Computed properties of Pt5Cu (C2/m)

The starting structure is a calculated one from the Alexandria database (agm002267619).

Our DFT code relaxed the cell in r2SCAN, with our DFT code's soft PAW datasets, plane waves to 500 eV, Gaussian smearing of 0.1 eV. That geometry also served for the hybrid HSE06 (our DFT code). A copy was also relaxed with PBEsol (our DFT code) and the machine-learned potential MACE-MPA-0.

Computing times, on virtual CPUs of a shared AMD EPYC server
Method | k-points | One run
r2SCAN (our DFT code) | 13×7×13 | 2.8 min on 1 CPU
r2SCAN (VASP) | 13×7×13 | not given
PBEsol (our DFT code) | 13×7×13 | 1.8 min on 1 CPU
r2SCAN (our DFT code, second run) | 13×7×13 | 74 s on 2 CPUs
MS1 (VASP) | 13×7×13 | not given
HSE06 (our DFT code) | 12×7×12 | 1.9 min on 12 CPUs
MACE-MPA-0 | n/a | under 1 s on 1 CPU
One run is the wall time to compute the 6-atom cell from scratch, at fixed geometry with those k-points, plus any analysis of its bands, orbitals and charges, which differs between methods.

HSE06 tends to make a metal's bands too wide and its moments too large, so a GGA is often nearer to measurement. The density of states is a broadened average over interpolated bands, and can be 20% or more from the value at the Fermi level itself.

The crystal is monoclinic (C2/m). Its primitive cell in JSON:
{"lattice_angstrom": [[0.0, 2.7583, 0.0], [-1.2615, 0.0, 5.3367], [6.0036, -1.3791, 0.0236]], "species": ["Cu", "Pt", "Pt", "Pt", "Pt", "Pt"], "fractional": [[0.0, 0.5, 0.0], [0.0, 0.0, 0.0], [0.3345, 0.6655, 0.669], [0.6655, 0.3345, 0.331], [0.3393, 0.174, 0.6786], [0.6607, 0.826, 0.3214]]}

Property | Method and value
Formation energy (eV/atom) | r2SCAN gives −0.082, PBEsol gives −0.065, MACE-MPA-0 gives −0.071
Volume per atom (Å³) | r2SCAN gives 14.74, PBEsol gives 14.50, MACE-MPA-0 gives 15.10
Bulk modulus (GPa) | PBEsol gives 268, MACE-MPA-0 gives 235
Density of states at E_F (states/eV per atom) | r2SCAN gives 1.10, HSE06 gives 0.74, PBEsol gives 1.17
Shear modulus (GPa) | PBEsol gives 82, MACE-MPA-0 gives 66
Debye temperature from elasticity (K) | PBEsol gives 280, MACE-MPA-0 gives 253
Highest phonon at Γ (cm⁻¹) | PBEsol gives 209, MACE-MPA-0 gives 194

It has no band gap in r2SCAN, and the states at the Fermi level are mainly Pt d. It has none in HSE06 either.

At 0 K, PBEsol finds no imaginary vibration at the zone centre.